Relaxed structures: CoTi

In CoTi, every Co atom was replaced by Ni or Pt. Each began in the structure of CoTi, and the atoms and the lattice relaxed within its symmetry.

PtTi (Pm-3m), held on the lattice of CoTi, relaxed in PBEsol (VASP):
{"group": "Pm-3m", "cell": {"a": 2.933}, "sites": [["Pt", "1b", 0.5, 0.5, 0.5], ["Ti", "1a", 0, 0, 0]]}
